Orthorhombic NbCr2C2N from first principles

NbCr2C2N was derived from NbW2C2N (Amm2; itself made from WC by substitution) by replacing W by Cr.

PBEsol: plane-wave DFT (our DFT code), gave the structure
HSE06: hybrid DFT (our DFT code), relaxed for itself
PET-OMat-S: machine-learned potential, relaxed for itself
r2SCAN: meta-GGA DFT (our DFT code), relaxed for itself

Computing times, on virtual CPUs of a shared AMD EPYC server
Method | k-points | One run
PBEsol (our DFT code) | 14×9×9 | 44 s on 1 CPU
r2SCAN (our DFT code) | 14×9×9 | 50 s on 1 CPU
HSE06 (our DFT code) | 11×7×7 | 88 s on 2 CPUs
RPA@r2SCAN (VASP) | n/a | not given
PET-OMat-S | n/a | under 1 s on 1 CPU
One run is the wall time to compute the 6-atom cell from scratch, at fixed geometry with those k-points, plus any analysis of its bands, orbitals and charges, which differs between methods. The RPA's time for a cell covers about twenty starts of its program, on the primitive cell and several k-meshes, which count as one run.

The properties listed below are for a state with no moment on Cr. The formation energy's elemental references include diamond-cubic C. HSE06 tends to make a metal's bands too wide and its moments too large, so a GGA is often nearer to measurement. The density of states is a broadened average over interpolated bands, and can be 20% or more from the value at the Fermi level itself.

Property | PBEsol | HSE06 | PET-OMat-S | r2SCAN
Formation energy (eV/atom) | −0.379 | 0.064 | −0.285 | −0.264
Volume per atom (Å³) | 9.01 | 8.95 | 9.25 | 9.18
Bulk modulus (GPa) | 343 | n/a | 328 | 333
Density of states at E_F (states/eV per atom) | 0.30 | 0.16 | n/a | 0.28
Shear modulus (GPa) | 226 | n/a | 216 | 220
Debye temperature from elasticity (K) | 887 | n/a | 871 | 877
Highest phonon at Γ (cm⁻¹) | 659 | 687 | 651 | 659

It has no band gap in PBEsol, and the states at the Fermi level are mainly Cr d. It has none in HSE06 either.

At 0 K, PBEsol finds no imaginary vibration at the zone centre. The RPA's numerical error is about 5 meV per atom in a crystal with a clear gap and 15 in one without, or at times three times that, so it doesn't resolve smaller differences. Its formation energies count from magnetic elements whose own energies can be 0.1 to 0.2 eV per atom off. In RPA@r2SCAN (VASP), at the PBEsol geometry and so with some strain energy, this crystal's formation energy from the elements is −0.284 eV/atom.

data_NbCr2C2N
_symmetry_space_group_name_H-M 'Amm2'
_symmetry_Int_Tables_number 38
_cell_length_a 2.682
_cell_length_b 8.334
_cell_length_c 4.837
_cell_angle_alpha 90
_cell_angle_beta 90
_cell_angle_gamma 90
loop_
_atom_site_label
_atom_site_fract_x
_atom_site_fract_y
_atom_site_fract_z
C1 0.5 0.3219 0.3457
N1 0.5 0 0.3131
Nb1 0 0 0.6629
Cr1 0 0.1658 0.1663